Relaxed structures from a DFT study of Pt on Si's site in Si3N4 (P31c)

They can include metastable forms and reference structures, such as a clean host or a free molecule. Learned potentials proposed many of the starting structures, and made any amorphous part.

A periodic cell (N48PtSi35, net moment 2 μB), relaxed in DD-RSH-CAM:
84
Lattice="3.8763 -6.7139 5.6197 -7.7525 0 5.6197 -3.8763 -6.7139 -5.6197" pbc="T T T"
N -3.87 -6.754 -3.976
N -2.683 -8.888 -2.622
N -6.351 -6.699 -2.57
N -2.593 -4.609 -2.605
N -5.018 -9.346 -1.275
N -1.017 -6.331 -1.275
N -1.163 -2.629 -1.271
Si -3.528 -8.436 -1.177
N -3.873 -6.717 -1.18
N -8.82 -6.36 -1.23
Si -2.567 -5.58 -1.16
N -5.622 -4.414 -1.189
Si -5.511 -6.148 -1.149
Pt -1.04 -10.082 0.027
Si -6.173 -9.589 -0.002
Si -7.985 -7.255 0.017
Si -0.203 -7.124 0.009
Si -5.229 -3.273 0.037
Si -2.314 -2.882 0.014
N -2.572 -8.775 0.19
N -6.333 -6.757 0.229
N -2.697 -4.567 0.215
N -5.566 -9.027 1.541
N -8.792 -7.003 1.544
N -1.025 -7.009 1.53
N -1.694 -2.32 1.543
Si -10.307 -7.862 1.638
Si -2.541 -7.85 1.623
N -3.87 -6.722 1.647
Si -3.562 -5.02 1.65
N -5.028 -4.092 1.554
Si 0.28 -11.783 1.724
Si -5.5 -7.293 1.651
Si -1.644 -0.586 1.654
N -1.228 -11.015 1.76
N -0.031 -4.505 2.45
N -3.908 -11.195 2.545
N -7.745 -4.463 2.488
Si 1.537 -3.861 2.745
Si -4.117 -12.872 2.843
Si -5.239 -10.155 2.81
Si -0.232 -6.178 2.822
Si -7.968 -6.142 2.81
Si -6.178 -3.817 2.805
Si -1.344 -3.452 2.81
Si -9.086 -3.432 2.812
Si -2.361 -10.557 2.911
N -6.53 -11.3 3.019
N -2.657 -8.853 3.026
N 1.367 -6.808 3.015
N -6.322 -6.665 3.028
N -2.623 -4.609 3.028
N -6.566 -2.138 3.018
N 2.135 -4.573 4.148
N -4.978 -9.351 4.342
N -5.55 -4.378 4.322
Si -6.51 -12.297 4.427
Si -3.528 -8.396 4.448
N -1.03 -6.409 4.359
Si 2.212 -6.225 4.405
Si -5.488 -6.104 4.447
N -3.869 -6.705 4.457
Si -2.553 -5.583 4.456
Si -7.438 -1.718 4.453
N -7.569 -8.715 5.141
N -0.011 -8.956 5.338
N -3.868 -2.217 5.31
Si -6.121 -9.525 5.595
Si -0.232 -7.271 5.641
Si -5.207 -3.26 5.595
N -6.819 -11.171 5.782
N -2.612 -8.799 5.843
N 1.421 -6.78 5.833
N -2.683 -4.56 5.83
N -6.482 -2.108 5.818
N -6.302 -6.637 5.86
N -5.54 -9.026 7.135
N -5.045 -4.086 7.104
N -1.035 -7.01 7.177
Si -3.585 -4.995 7.249
Si -2.567 -7.819 7.27
Si -5.508 -7.281 7.254
N -3.882 -6.699 7.276
N -3.892 -6.747 10.075
